Mo2CoPtSi8 (P2/m)

Mo2CoPtSi8 was derived from Ru2CoNiSi8 (P2/m; itself made from CoSi2 by substitution) by replacing Ni by Pt, then replacing Ru by Mo.

Quantum ESPRESSO relaxed the cell in LDA, with GBRV 1.5 ultrasoft LDA pseudopotentials, cutoffs of 45 Ry for the orbitals and 360 Ry for the density, and Gaussian smearing of 0.1 eV. That geometry also served for r2SCAN (VASP). A copy was also relaxed with PBE (VASP).

Computing times, on virtual CPUs of a shared server
Method | k-points | One run
LDA (Quantum ESPRESSO) | 5×9×5 | 2.5 min on 8 CPUs
PBE (VASP) | 5×9×5 | not given
r2SCAN (VASP) | 5×9×5 | not given
One run is the wall time to compute the 12-atom cell from scratch, at fixed geometry with those k-points, plus any analysis of its bands, orbitals and charges, which differs between methods.

The cell's proportions changed by 23% as it relaxed. A machine-learned potential finds that this structure, once disturbed, distorts and gains at least 72 meV per atom. The density of states is a broadened average over interpolated bands, and can be 20% or more from the value at the Fermi level itself. The properties listed below are for a state with no moment on Co.

Method | Formation energy (eV/atom) | Volume per atom (Å³) | Density of states within 0.4 eV of E_F (states/eV per atom)
LDA | −0.263 | 14.56 | 0.34
r2SCAN | n/a | n/a | 0.29
PBE | −0.186 | 15.22 | 0.38

It has no band gap in LDA. The machine-learned potential SevenNet-l3i5 has no result, as it relaxes the crystal to another structure.

The crystal is monoclinic (P2/m). Its primitive cell in JSON:
{"lattice_angstrom": [[7.671, 0.0, 0.4689], [0.0, 3.6761, 0.0], [-2.2564, 0.0, 6.06]], "species": ["Si", "Si", "Si", "Si", "Si", "Si", "Si", "Si", "Co", "Pt", "Mo", "Mo"], "fractional": [[0.3544, 0.5, 0.6353], [0.1876, 0.5, 0.9012], [0.3692, 0.0, 0.1083], [0.173, 0.0, 0.3877], [0.827, 0.0, 0.6123], [0.6308, 0.0, 0.8917], [0.8124, 0.5, 0.0988], [0.6456, 0.5, 0.3647], [0.5, 0.5, 0.0], [0.5, 0.0, 0.5], [0.0, 0.0, 0.0], [0.0, 0.5, 0.5]]}